Relaxed structures: Pd2B

In Pd2B, a fraction x of the Pd atoms was replaced by Ni. Every composition used one cell of 12 atoms with 8 of these sites, and the atoms and the lattice relaxed.

Pd2B (Pnnm), relaxed in r2SCAN (VASP):
{"group": "Pnnm", "cell": {"a": 4.714, "b": 5.143, "c": 3.152}, "sites": [["B", "2a", 0, 0, 0], ["Pd", "4g", 0.2447, 0.8436, 0.5]]}

Pd2B (Pnnm), relaxed in PBEsol (VASP):
{"group": "Pnnm", "cell": {"a": 4.699, "b": 5.084, "c": 3.119}, "sites": [["B", "2a", 0, 0, 0], ["Pd", "4g", 0.2474, 0.8446, 0.5]]}

Pd2B (Pnnm), relaxed in BEEF-vdW (VASP):
{"group": "Pnnm", "cell": {"a": 4.8, "b": 5.181, "c": 3.166}, "sites": [["B", "2a", 0, 0, 0], ["Pd", "4g", 0.2441, 0.8429, 0.5]]}

NiPd7B4 (Cm), relaxed in PBEsol (VASP):
{"group": "Cm", "cell": {"a": 9.336, "b": 6.188, "c": 6.787, "beta": 132.32}, "sites": [["B", "2a", 0.0037, 0.5, 0.0097], ["B", "2a", 0.496, 0.5, 0.9812], ["B", "4b", 0.4983, 0.2567, 0.5064], ["Ni", "2a", 0.4544, 0.5, 0.6499], ["Pd", "2a", 0.0398, 0, 0.3366], ["Pd", "2a", 0.0581, 0.5, 0.3617], ["Pd", "2a", 0.4507, 0, 0.6559], ["Pd", "4b", 0.2017, 0.2484, 0.1539], ["Pd", "4b", 0.2986, 0.2479, 0.8422]]}

NiPd7B4 (Cm), relaxed in BEEF-vdW (VASP):
{"group": "Cm", "cell": {"a": 9.519, "b": 6.28, "c": 6.921, "beta": 132.27}, "sites": [["B", "2a", 0.003, 0.5, 0.0091], ["B", "2a", 0.4966, 0.5, 0.9813], ["B", "4b", 0.4983, 0.2571, 0.5068], ["Ni", "2a", 0.4574, 0.5, 0.6524], ["Pd", "2a", 0.0382, 0, 0.3357], ["Pd", "2a", 0.0542, 0.5, 0.3579], ["Pd", "2a", 0.4533, 0, 0.6579], ["Pd", "4b", 0.2012, 0.2488, 0.1558], ["Pd", "4b", 0.2992, 0.2484, 0.8403]]}

Ni5Pd3B4 (Cm), relaxed in PBEsol (VASP):
{"group": "Cm", "cell": {"a": 7.93, "b": 6.22, "c": 6.215, "beta": 126.03}, "sites": [["B", "2a", 0.2351, 0.5, 0.548], ["B", "2a", 0.2566, 0, 0.5256], ["B", "4b", 0.1879, 0.2568, 0.9654], ["Ni", "2a", 0.0683, 0.5, 0.7014], ["Ni", "4b", 0.2206, 0.263, 0.3169], ["Ni", "4b", 0.3687, 0.2429, 0.8016], ["Pd", "2a", 0.0608, 0, 0.6856], ["Pd", "2a", 0.4056, 0, 0.1979], ["Pd", "2a", 0.4191, 0.5, 0.1737]]}

Ni5Pd3B4 (Cm), relaxed in BEEF-vdW (VASP):
{"group": "Cm", "cell": {"a": 8.076, "b": 6.325, "c": 6.306, "beta": 125.92}, "sites": [["B", "2a", 0.2357, 0.5, 0.5482], ["B", "2a", 0.2591, 0, 0.5267], ["B", "4b", 0.1877, 0.257, 0.9651], ["Ni", "2a", 0.0695, 0.5, 0.7032], ["Ni", "4b", 0.2198, 0.2625, 0.3168], ["Ni", "4b", 0.368, 0.2427, 0.8002], ["Pd", "2a", 0.0611, 0, 0.6868], ["Pd", "2a", 0.4054, 0, 0.1977], ["Pd", "2a", 0.4183, 0.5, 0.1732]]}

Ni3PdB2 (Pm), relaxed in r2SCAN (VASP):
{"group": "Pm", "cell": {"a": 3.888, "b": 3.132, "c": 4.977, "beta": 92.88}, "sites": [["B", "1a", 0.5479, 0, 0.5419], ["B", "1b", 0.0885, 0.5, 0.954], ["Ni", "1a", 0.0688, 0, 0.6965], ["Ni", "1b", 0.3662, 0.5, 0.3237], ["Ni", "1b", 0.5684, 0.5, 0.7987], ["Pd", "1a", 0.8602, 0, 0.1851]]}

Ni3PdB2 (Pm), relaxed in PBEsol (VASP):
{"group": "Pm", "cell": {"a": 3.89, "b": 3.09, "c": 4.969, "beta": 92.44}, "sites": [["B", "1a", 0.0894, 0, 0.9549], ["B", "1b", 0.5523, 0.5, 0.5418], ["Ni", "1a", 0.3624, 0, 0.3249], ["Ni", "1a", 0.5691, 0, 0.8015], ["Ni", "1b", 0.0692, 0.5, 0.6927], ["Pd", "1b", 0.8576, 0.5, 0.1842]]}

Ni3PdB2 (Pm), relaxed in BEEF-vdW (VASP):
{"group": "Pm", "cell": {"a": 3.95, "b": 3.149, "c": 5.048, "beta": 92.6}, "sites": [["B", "1a", 0.0894, 0, 0.9543], ["B", "1b", 0.5506, 0.5, 0.5422], ["Ni", "1a", 0.363, 0, 0.3251], ["Ni", "1a", 0.5695, 0, 0.7999], ["Ni", "1b", 0.0695, 0.5, 0.6946], ["Pd", "1b", 0.8579, 0.5, 0.1839]]}

Ni2B (I4/mmm), relaxed in r2SCAN (VASP):
{"group": "I4/mmm", "cell": {"a": 3.406, "c": 4.816}, "sites": [["B", "2a", 0, 0, 0], ["Ni", "4d", 0, 0.5, 0.25]]}

Ni2B (started in I4/mmm), relaxed in PBEsol (VASP):
{"group": "Fm-3m", "cell": {"a": 4.805}, "sites": [["B", "4a", 0, 0, 0], ["Ni", "8c", 0.25, 0.25, 0.25]]}

Ni2B (I4/mmm), relaxed in BEEF-vdW (VASP):
{"group": "I4/mmm", "cell": {"a": 3.451, "c": 4.88}, "sites": [["B", "2a", 0, 0, 0], ["Ni", "4d", 0, 0.5, 0.25]]}
